Relaxed structures: Mg3ZnO4

In Mg3ZnO4, every Mg atom was replaced by Cu or Sn. Each began in the structure of Mg3ZnO4, and the atoms and the lattice relaxed within its symmetry.

Mg3ZnO4 (Cmmm), relaxed in PBE (SIESTA):
{"group": "Cmmm", "cell": {"a": 6.062, "b": 8.578, "c": 3.036}, "sites": [["Mg", "2b", 0, 0.5, 0], ["Mg", "4f", 0.25, 0.25, 0.5], ["O", "4h", 0.2451, 0.5, 0.5], ["O", "4i", 0, 0.2527, 0], ["Zn", "2a", 0, 0, 0]]}

Cu3ZnO4 (Cmmm), spin-polarized, unstable to distortion according to a learned potential, relaxed in PBE (SIESTA) (doubtful):
{"group": "Cmmm", "cell": {"a": 6.068, "b": 8.505, "c": 3.033}, "sites": [["Cu", "2b", 0, 0.5, 0], ["Cu", "4f", 0.25, 0.25, 0.5], ["O", "4h", 0.2451, 0, 0.5], ["O", "4i", 0, 0.2516, 0], ["Zn", "2a", 0, 0, 0]]}

Sn3ZnO4 (Cmmm), unstable to distortion according to a learned potential, relaxed in PBEsol (our DFT code):
{"group": "Cmmm", "cell": {"a": 7.415, "b": 9.508, "c": 3.193}, "sites": [["O", "4h", 0.193, 0, 0.5], ["O", "4i", 0, 0.2434, 0], ["Sn", "2b", 0, 0.5, 0], ["Sn", "4f", 0.25, 0.25, 0.5], ["Zn", "2a", 0, 0, 0]]}
